Crystal record: IrRh2Co9 (P-62m)

This crystal was modelled from IrCo3 (P-6m2) by replacing 66.7% of the Ir by Rh in an ordered pattern.

How was it computed?
VASP relaxed the cell in PBE, with PBE PAW potentials (Co, Rh_pv, Ir), a 450 eV cutoff, Gaussian smearing of 0.1 eV. A copy was also relaxed with the machine-learned potential PET-OMat-S.

Computing times, on virtual CPUs of a shared server
Method | k-points | One run
PBE (VASP) | 8×8×4 | 1.7 min on 8 CPUs
PET-OMat-S | n/a | under 1 s on 1 CPU
One run is the wall time to compute the 12-atom cell from scratch, at fixed geometry with those k-points, plus any analysis of its bands, orbitals and charges, which differs between methods.

The density of states is a broadened average over interpolated bands, and can be 20% or more from the value at the Fermi level itself. The spins were started parallel, and another order may lie lower.

Where are the atoms?
The crystal is hexagonal (P-62m). Its primitive cell in POSCAR format:
IrRh2Co9
1.0
0 4.5017 0
-3.8986 -2.2509 0
0 0 8.1916
Co Rh Ir
9 2 1
Direct
0 0 0
0.3333 0.6667 0
0.6667 0.3333 0
0.9995 0.6661 0.7609
0.3339 0.3333 0.7609
0.6667 0.0005 0.7609
0.9995 0.6661 0.2391
0.3339 0.3333 0.2391
0.6667 0.0005 0.2391
0 0 0.5
0.3333 0.6667 0.5
0.6667 0.3333 0.5

What is known of its stability?
At 0 K, PET-OMat-S finds no imaginary vibration in a supercell of 48 atoms. In PBE it is unstable against its elements.

What does the calculation predict?
Property | PBE | PET-OMat-S
Formation energy (eV/atom) | 0.051 | 0.036
Spin moment per atom (μB) | 1.41 | n/a
Volume per atom (Å³) | 11.98 | 11.91
Bulk modulus (GPa) | n/a | 189
Density of states within 0.4 eV of E_F (states/eV per atom) | 1.12 | n/a

It has no band gap in PBE, and the states at the Fermi level are mainly Co d.